Crystal record: AgCuCo2F6 (P21/m)

The starting structure is that of AgCuF3 (P-1), with Cu replaced by Co, and the Ag on one of its sites replaced by Cu.

VASP relaxed the atoms and the lattice in PBE+U, with PBE PAW potentials (F, Co, Cu, Ag), a 520 eV cutoff, Gaussian smearing of 0.05 eV, U = 3.32 eV on Co d and 4×4×3 k-points along the computed cell's own vectors. r2SCAN was run once at that geometry, with no U, from the same starting spins. The spins are collinear and spin–orbit coupling is left out, so no moment has an orbital part. An atom's moment is the part within a sphere round it, so the atoms' moments needn't add up to the cell's. In a test, such moments on V to Ni lay typically 0.2 to 0.4 μB from measured ordered moments. In a test, a search of spin orders like the one below ended with antiparallel spins for three in four known antiferromagnets, and with parallel ones for seven in eight ferromagnets.

Computing times, on virtual CPUs of a shared server
Method | k-points | Work | Runs | Total CPU time
PBE+U (VASP) | 4×4×3 | 1 cell of 20 atoms, relaxed | 19 | 36 h
r2SCAN (VASP) | 4×4×3 | 1 cell of 20 atoms, fixed geometry | 1 | 9.4 h
A total includes any relaxation, mostly from another method's geometry, and further runs for band edges, spin states, other properties or references, whose cells and meshes can differ.

The PBE+U formation energy is against the pure elements, each relaxed by the same method but with no U on Co. It includes the fitted corrections of Wang et al. (2021) that the Materials Project uses: −0.462 eV for each F and −1.638 eV for each Co. In a test on known compounds, such values lay typically 0.05 eV per atom from measured enthalpies, and over 0.18 in one case of ten. It doesn't show whether the crystal is stable against other compounds.

The crystal is monoclinic (P21/m). Its 20-atom cell in JSON:
{"lattice_angstrom": [[5.674, -0.0378, -0.0124], [0.0759, 5.5644, -0.0259], [0.0178, 0.037, 8.0231]], "species": ["F", "F", "F", "F", "F", "F", "F", "F", "F", "F", "F", "F", "Co", "Co", "Co", "Co", "Cu", "Cu", "Ag", "Ag"], "fractional": [[0.6984, 0.7031, 0.928], [0.3016, 0.2969, 0.072], [0.801, 0.1952, 0.0193], [0.199, 0.8048, 0.9807], [0.6984, 0.7031, 0.572], [0.3016, 0.2969, 0.428], [0.801, 0.1952, 0.4807], [0.199, 0.8048, 0.5193], [0.0514, 0.4344, 0.75], [0.9486, 0.5656, 0.25], [0.4776, 0.1157, 0.75], [0.5224, 0.8843, 0.25], [0.0, 0.5, 0.0], [0.5, 0.0, 0.0], [0.0, 0.5, 0.5], [0.5, 0.0, 0.5], [0.564, 0.4596, 0.75], [0.436, 0.5404, 0.25], [0.977, 0.996, 0.75], [0.023, 0.004, 0.25]]}

Spin moments in μB, in the same order of atoms:
PBE+U: 0.00 0.00 0.00 0.00 0.00 0.00 0.00 0.00 0.00 0.00 0.00 0.00 2.78 −2.77 −2.78 2.77 0.00 0.00 0.00 0.00
r2SCAN: 0.00 0.00 0.00 0.00 0.00 0.00 0.00 0.00 0.00 0.00 0.00 0.00 2.74 −2.73 −2.74 2.73 0.00 0.00 0.00 0.00

Property | Method and value
Net spin moment of the 20-atom cell | PBE+U gives 0.00 μB, r2SCAN gives 0.00 μB
Formation energy | PBE+U gives −1.848 eV/atom
Volume | PBE+U gives 12.67 Å³ per atom

In PBE+U the state given has antiparallel spins that cancel, and a gap at the computed k-points. Its spins started with sizes of 4 μB on Co. The crystal was first relaxed from a start with parallel spins, and two other patterns of signs were then tried at that geometry. The lower lay 7 meV per atom of Co below the first state, so it was relaxed in its turn and is the one given. The first had parallel spins, with a net moment of 12.03 μB for this cell. So small a difference leaves the true order open. The relaxation kept the symmetry of the atoms and their starting spins. Any distortions of under 0.02 Å were then averaged out. The crystal started in the space group P-1 and ended in P21/m. That change may belong to this one state at 0 K, and need not be seen in a sample.